Relaxed structures from a DFT study of P on Sr's site in SrTiO3 (Pm-3m)

They can include metastable forms and reference structures, such as a clean host or a free molecule. Learned potentials proposed many of the starting structures, and made any amorphous part.

A periodic cell (O36PSr11Ti12, charge +2, net moment 1 μB), relaxed in HSE06:
60
Lattice="3.9067 7.8133 3.9067 3.9067 3.9067 -7.8133 -3.9067 7.8133 -3.9067" pbc="T T T"
Ti 1.854 13.602 -9.847
O 1.992 11.716 -9.63
Sr 3.84 11.714 -7.87
O 2.384 5.912 -7.809
O 1.971 9.657 -7.791
Sr -0.004 11.713 -7.794
O 2.075 13.794 -7.757
O 1.971 11.717 -5.953
Ti -2.041 9.762 -5.868
Ti 1.895 9.811 -5.943
O 3.981 9.839 -5.86
Ti 1.906 13.637 -5.896
O 0.048 13.672 -5.899
O 3.957 17.486 -5.865
Ti 5.827 9.599 -5.78
O 0.04 9.78 -5.85
O 3.947 5.883 -5.687
Ti 1.92 6.019 -5.685
O 1.982 7.809 -5.748
O 4.03 13.61 -5.716
O 1.976 15.608 -5.656
O 6.092 11.727 -5.217
O 2.044 2.182 -3.977
O 1.921 5.655 -3.93
O -1.804 5.902 -3.915
Sr 3.89 7.797 -3.857
Sr -0.106 7.874 -3.912
O 5.856 9.405 -3.905
O -1.971 9.695 -3.909
O 1.978 9.843 -3.904
Sr -0.027 11.707 -3.927
Sr 3.674 11.695 -3.891
P 6.757 12.226 -3.903
O 1.933 13.545 -3.886
Sr 3.868 15.658 -3.904
O 6.103 11.724 -2.583
Ti -2.049 5.948 -2.072
O 2.011 7.798 -2.101
O 4.049 13.597 -2.082
O 2.052 15.633 -2.125
Ti 5.851 9.607 -1.962
O 0.023 9.751 -1.988
Ti 1.889 9.763 -2.046
O 0.029 13.608 -1.964
Ti 1.843 13.716 -1.979
O 0.041 5.875 -1.899
Ti 1.89 5.88 -1.863
O 3.993 9.82 -1.94
O 1.982 3.927 -1.791
O 1.98 11.679 -1.831
Sr -0.005 11.714 -0.088
Sr 0.036 4.008 -0.043
O 1.996 6.067 0.043
Sr 3.919 7.786 -0.003
O 1.911 9.541 0.025
Sr 3.886 11.743 -0.028
O 1.954 3.898 1.786
O 3.946 9.781 1.783
Ti 1.923 9.916 1.777
O 1.995 11.694 1.839

A periodic cell (O36PSr11Ti12, charge +1), relaxed in HSE06:
60
Lattice="3.9067 7.8133 3.9067 3.9067 3.9067 -7.8133 -3.9067 7.8133 -3.9067" pbc="T T T"
Ti 1.862 13.618 -9.856
O 2.021 11.717 -9.632
Sr 3.847 11.711 -7.868
O 2.371 5.855 -7.808
O 1.977 9.678 -7.799
Sr -0.009 11.729 -7.811
O 2.077 13.796 -7.753
Ti -2.042 9.761 -5.865
O 0.052 9.774 -5.862
Ti 1.901 9.809 -5.949
O 3.966 9.82 -5.861
O 1.975 11.72 -5.946
O 0.042 13.68 -5.901
Ti 1.911 13.66 -5.899
O 3.958 17.49 -5.855
Ti 1.905 5.97 -5.754
O 1.984 7.792 -5.797
Ti 5.822 9.641 -5.778
O 3.974 5.903 -5.678
O 3.988 13.648 -5.719
O 1.969 15.621 -5.655
O 6 11.725 -5.232
O 2.046 2.19 -3.972
O 1.92 5.646 -3.96
O -1.799 5.884 -3.91
Sr 3.878 7.794 -3.881
Sr -0.084 7.862 -3.927
O 5.85 9.411 -3.898
O -1.912 9.732 -3.911
O 1.986 9.842 -3.902
Sr -0.028 11.711 -3.926
Sr 3.72 11.718 -3.893
P 6.91 12.12 -3.905
O 1.92 13.543 -3.878
Sr 3.866 15.675 -3.916
O 6.01 11.724 -2.564
Ti -2.045 5.947 -2.069
O 2.001 7.795 -2.109
O 4.007 13.639 -2.068
O 2.05 15.64 -2.126
Ti 5.839 9.658 -1.968
O 0.04 9.752 -1.967
Ti 1.895 9.764 -2.037
O 0.027 13.614 -1.97
Ti 1.845 13.719 -1.982
O 0.045 5.864 -1.91
Ti 1.894 5.869 -1.876
O 3.974 9.809 -1.914
O 1.994 3.938 -1.797
O 1.983 11.676 -1.826
Sr -0.003 11.717 -0.078
Sr 0.008 3.968 -0.034
O 1.991 6.07 0.036
Sr 3.906 7.797 -0.002
Sr 3.871 11.735 -0.008
O 1.914 9.524 0.058
O 1.97 3.91 1.792
O 3.963 9.807 1.775
Ti 1.907 9.868 1.845
O 1.988 11.676 1.887

A periodic cell (O36PSr11Ti12, charge +3), relaxed in DD-RSH-CAM:
60
Lattice="3.9067 7.8133 3.9067 3.9067 3.9067 -7.8133 -3.9067 7.8133 -3.9067" pbc="T T T"
O 1.661 9.794 -7.875
O 1.94 5.945 -7.786
Sr 3.852 7.739 -7.774
Sr -0.021 11.747 -7.841
O 1.979 13.664 -7.75
Sr 3.841 15.465 -7.803
O -1.893 9.71 -7.721
O 3.866 18.586 -7.189
Ti 2.004 5.726 -5.982
Ti 1.808 9.681 -5.958
O 3.857 9.954 -6.048
O -0.013 6.05 -5.928
O 5.692 7.8 -5.876
O 2.059 7.864 -5.866
Ti 5.64 9.587 -5.908
Ti -2.02 9.929 -5.865
Ti 1.964 13.595 -5.911
O 5.586 15.667 -5.858
O -0.073 9.551 -5.762
O 1.763 11.744 -5.803
O 3.917 13.459 -5.774
O 2.215 15.739 -5.847
O 3.888 5.784 -5.749
Sr 3.808 7.704 -3.966
Sr 0.032 7.79 -3.959
Sr 3.846 11.658 -3.995
O -1.602 5.72 -3.863
O 5.429 9.64 -3.92
O 1.972 9.748 -3.877
O -1.95 9.845 -3.867
Sr -0.011 11.696 -3.909
Sr 3.881 15.586 -3.923
O 1.878 5.855 -3.835
O 1.85 13.754 -3.788
Ti -2.033 9.645 -2.077
Ti 5.607 9.727 -2.112
O -0.024 2.278 -1.982
Ti -1.724 5.9 -2.045
Ti 2.03 5.903 -1.988
O 3.902 6.039 -1.969
Ti 1.845 9.696 -2.023
O 2.099 11.688 -1.959
Ti 2.126 13.495 -1.958
O 2.124 3.917 -1.917
O -1.739 7.799 -1.913
O 1.795 7.798 -1.942
O 0.003 9.888 -1.949
O 5.644 11.707 -1.886
O 3.861 9.601 -1.817
O 0.01 5.693 -1.734
O -0.015 13.466 -1.572
O 1.247 15.478 -1.514
P -0.028 14.871 -0.849
Sr 3.902 7.818 -0.043
Sr -0.035 7.85 -0.039
Sr 3.969 11.682 -0.027
O 2.09 5.931 0.1
O 1.894 9.655 0.111
Ti 1.971 9.944 1.953
O 2.612 7.661 2.38

A periodic cell (O36PSr11Ti12, charge +2, net moment 1 μB), relaxed in DD-RSH-CAM:
60
Lattice="3.9067 7.8133 3.9067 3.9067 3.9067 -7.8133 -3.9067 7.8133 -3.9067" pbc="T T T"
Ti 1.856 13.603 -9.844
O 1.995 11.715 -9.652
Sr 3.84 11.716 -7.873
O 2.373 5.895 -7.808
O 1.976 9.679 -7.795
Sr 0 11.708 -7.78
O 2.064 13.77 -7.762
Ti -2.034 9.765 -5.862
O 0.041 9.777 -5.855
Ti 1.899 9.812 -5.939
O 3.98 9.834 -5.853
O 1.979 11.717 -5.934
Ti 1.904 13.636 -5.893
O 0.046 13.67 -5.888
O 3.955 17.485 -5.858
O 1.989 7.818 -5.762
Ti 5.831 9.59 -5.78
O 3.947 5.88 -5.692
Ti 1.933 6.031 -5.681
O 4.029 13.618 -5.729
O 1.977 15.601 -5.673
O 6.079 11.727 -5.207
O 2.036 2.163 -3.979
O 1.933 5.677 -3.919
O -1.815 5.894 -3.92
Sr -0.109 7.874 -3.914
O 5.865 9.409 -3.904
O -1.957 9.709 -3.912
O 1.977 9.838 -3.909
Sr -0.034 11.705 -3.934
Sr 3.663 11.699 -3.885
P 6.734 12.221 -3.9
O 1.94 13.559 -3.887
Sr 3.858 15.663 -3.896
Sr 3.898 7.796 -3.848
O 6.086 11.722 -2.591
Ti -2.044 5.945 -2.07
O 2.01 7.799 -2.079
O 4.055 13.608 -2.064
O 2.037 15.63 -2.112
Ti 5.857 9.599 -1.966
O 0.022 9.745 -1.991
Ti 1.89 9.758 -2.048
O 3.991 9.817 -1.951
O 0.026 13.604 -1.974
Ti 1.842 13.712 -1.973
O 0.045 5.879 -1.904
Ti 1.898 5.88 -1.859
O 1.982 11.678 -1.853
O 1.972 3.928 -1.813
Sr -0.004 11.703 -0.093
Sr 0.04 4.008 -0.043
O 1.991 6.049 0.049
Sr 3.92 7.785 -0.014
O 1.922 9.566 0.018
Sr 3.885 11.752 -0.03
O 1.956 3.89 1.802
O 3.947 9.786 1.787
Ti 1.931 9.926 1.777
O 1.999 11.703 1.85

A periodic cell (O36PSr11Ti12, charge +1), relaxed in DD-RSH-CAM:
60
Lattice="3.9067 7.8133 3.9067 3.9067 3.9067 -7.8133 -3.9067 7.8133 -3.9067" pbc="T T T"
Ti 1.86 13.618 -9.854
O 2.019 11.718 -9.654
O 2.354 5.844 -7.807
Sr -0.048 7.868 -7.815
O 1.984 9.7 -7.797
Sr -0.004 11.723 -7.8
O 2.066 13.773 -7.757
Ti -2.035 9.762 -5.861
O 0.055 9.774 -5.864
Ti 1.908 9.81 -5.94
O 3.97 9.808 -5.857
O 1.982 11.72 -5.929
O 0.041 13.675 -5.893
Ti 1.912 13.657 -5.895
O 1.989 7.797 -5.807
Ti 5.832 9.634 -5.778
O 3.956 17.49 -5.847
O 3.97 5.902 -5.686
Ti 1.911 5.982 -5.75
O 3.988 13.655 -5.734
O 1.968 15.616 -5.676
O 5.989 11.73 -5.226
O 2.041 2.168 -3.978
O 1.932 5.667 -3.956
O -1.814 5.87 -3.91
Sr 3.886 7.789 -3.873
Sr -0.093 7.859 -3.926
O 5.857 9.413 -3.901
O -1.903 9.746 -3.914
O 1.983 9.83 -3.902
Sr -0.03 11.713 -3.929
Sr 3.715 11.72 -3.889
P 6.881 12.12 -3.903
O 1.932 13.562 -3.879
O 5.997 11.725 -2.569
Ti -2.045 5.947 -2.065
O 2.001 7.795 -2.089
O 4.011 13.647 -2.052
O 2.037 15.64 -2.114
Ti 5.847 9.648 -1.976
O 0.038 9.751 -1.971
Ti 1.898 9.76 -2.036
O 0.028 13.607 -1.978
Ti 1.846 13.72 -1.974
O 0.047 5.864 -1.915
Ti 1.9 5.87 -1.873
O 3.974 9.8 -1.929
O 1.987 3.936 -1.819
O 1.982 11.676 -1.846
Sr -0.059 7.808 -0.063
Sr -0.004 11.708 -0.078
Sr 0.013 3.966 -0.036
O 1.986 6.052 0.04
Sr 3.909 7.796 -0.009
Sr 3.876 11.741 -0.014
O 1.921 9.55 0.058
O 1.972 3.905 1.813
O 3.966 9.813 1.782
Ti 1.915 9.883 1.844
O 1.992 11.684 1.894
